Relaxed structures: Co3Sn2S2

Biaxial strain was applied to Co3Sn2S2 in the (10-10) plane. Positive strain is tensile. The atoms and the rest of the lattice relaxed, so that the only stress is the imposed one.

Co3Sn2S2 (R-3m), +1.5% biaxial strain in the (10-10) plane, spin-polarized, relaxed in PBE (GPAW):
{"group": "C2/m", "cell": {"a": 9.224, "b": 5.469, "c": 5.403, "beta": 124.47}, "sites": [["Co", "2c", 0, 0, 0.5], ["Co", "4f", 0.25, 0.25, 0.5], ["S", "4i", 0.2192, 0.5, 0.1606], ["Sn", "2a", 0, 0, 0], ["Sn", "2d", 0, 0.5, 0.5]]}

Co3Sn2S2 (R-3m), +3% biaxial strain in the (10-10) plane, spin-polarized, relaxed in PBE (GPAW):
{"group": "C2/m", "cell": {"a": 9.124, "b": 5.55, "c": 5.427, "beta": 123.6}, "sites": [["Co", "2c", 0, 0, 0.5], ["Co", "4f", 0.25, 0.25, 0.5], ["S", "4i", 0.2196, 0.5, 0.1647], ["Sn", "2a", 0, 0, 0], ["Sn", "2d", 0, 0.5, 0.5]]}

Co3Sn2S2 (R-3m), +4.5% biaxial strain in the (10-10) plane, spin-polarized, relaxed in PBE (GPAW):
{"group": "C2/m", "cell": {"a": 9.032, "b": 5.631, "c": 5.453, "beta": 122.75}, "sites": [["Co", "2c", 0, 0, 0.5], ["Co", "4f", 0.25, 0.25, 0.5], ["S", "4i", 0.2201, 0.5, 0.169], ["Sn", "2a", 0, 0, 0], ["Sn", "2d", 0, 0.5, 0.5]]}

Co3Sn2S2 (R-3m), +4.5% biaxial strain in the (10-10) plane, other dimensions held, spin-polarized, relaxed in PBE (GPAW):
{"group": "C2/m", "cell": {"a": 9.333, "b": 5.631, "c": 5.542, "beta": 124.15}, "sites": [["Co", "2c", 0, 0, 0.5], ["Co", "4f", 0.25, 0.25, 0.5], ["S", "4i", 0.2219, 0.5, 0.173], ["Sn", "2a", 0, 0, 0], ["Sn", "2d", 0, 0.5, 0.5]]}
